Relaxed structures: ZrTiSi2

Films of ZrTiSi2 with (100) faces were cut to different thicknesses. Each has the bulk's composition, and bare surfaces. Indices refer to the conventional cell of the ordered crystal (Pmn21). The in-plane lattice was held at the bulk's, and all atoms relaxed.

The (100) surface of ZrTiSi2 (Pmn21), 5.5 Å film, relaxed in PBEsol:
12
Lattice="6.6971 0 0 0 5.1381 0 0 0 16.6974" pbc="T T F"
Si 1.521 0.592 6.413
Si 4.635 2.01 6.407
Zr 0.499 3.152 6.558
Ti 3.845 4.544 6.734
Zr 6.183 0.613 8.349
Ti 2.845 1.96 8.349
Si 5.257 3.243 8.349
Si 1.972 4.416 8.349
Ti 3.845 4.544 9.963
Zr 0.499 3.152 10.14
Si 1.521 0.592 10.285
Si 4.635 2.01 10.291

The (100) surface of ZrTiSi2 (Pmn21), 9.2 Å film, relaxed in PBEsol:
20
Lattice="6.6971 0 0 0 5.1381 0 0 0 20.3949" pbc="T T F"
Si 1.539 0.597 6.43
Si 4.639 2.019 6.427
Zr 0.504 3.176 6.588
Ti 3.853 4.535 6.712
Zr 6.19 0.625 8.303
Ti 2.844 1.95 8.318
Si 5.227 3.266 8.367
Si 2.025 4.421 8.363
Si 1.467 0.731 10.197
Si 4.621 1.808 10.197
Zr 0.493 3.215 10.197
Ti 3.82 4.453 10.197
Si 5.227 3.266 12.028
Si 2.025 4.421 12.032
Zr 6.19 0.625 12.092
Ti 2.844 1.95 12.077
Ti 3.853 4.535 13.682
Zr 0.504 3.176 13.807
Si 1.539 0.597 13.965
Si 4.639 2.019 13.968
